Relaxed structures: CdMnO2

Biaxial strain was applied to CdMnO2 in the (0001) plane. Positive strain is tensile. Indices refer to the conventional cell of the ordered crystal (R-3m). The atoms and the rest of the lattice relaxed, so that the only stress is the imposed one.

CdMnO2 (R-3m), +0.75% biaxial strain in the (0001) plane, spin-polarized, not the ground state, relaxed in PBE (VASP):
{"group": "R-3m", "cell": {"a": 3.289, "c": 15.983}, "sites": [["Cd", "3b", 0, 0, 0.5], ["Mn", "3a", 0, 0, 0], ["O", "6c", 0, 0, 0.2591]]}

CdMnO2 (R-3m), +1.5% biaxial strain in the (0001) plane, spin-polarized, not the ground state, relaxed in PBE (VASP):
{"group": "R-3m", "cell": {"a": 3.313, "c": 15.863}, "sites": [["Cd", "3b", 0, 0, 0.5], ["Mn", "3a", 0, 0, 0], ["O", "6c", 0, 0, 0.259]]}

CdMnO2 (R-3m), +2.25% biaxial strain in the (0001) plane, spin-polarized, not the ground state, relaxed in PBE (VASP):
{"group": "R-3m", "cell": {"a": 3.338, "c": 15.744}, "sites": [["Cd", "3b", 0, 0, 0.5], ["Mn", "3a", 0, 0, 0], ["O", "6c", 0, 0, 0.2589]]}

CdMnO2 (R-3m), +2.25% biaxial strain in the (0001) plane, other dimensions held, spin-polarized, not the ground state, relaxed in PBE (VASP):
{"group": "R-3m", "cell": {"a": 3.338, "c": 16.105}, "sites": [["Cd", "3b", 0, 0, 0.5], ["Mn", "3a", 0, 0, 0], ["O", "6c", 0, 0, 0.2589]]}
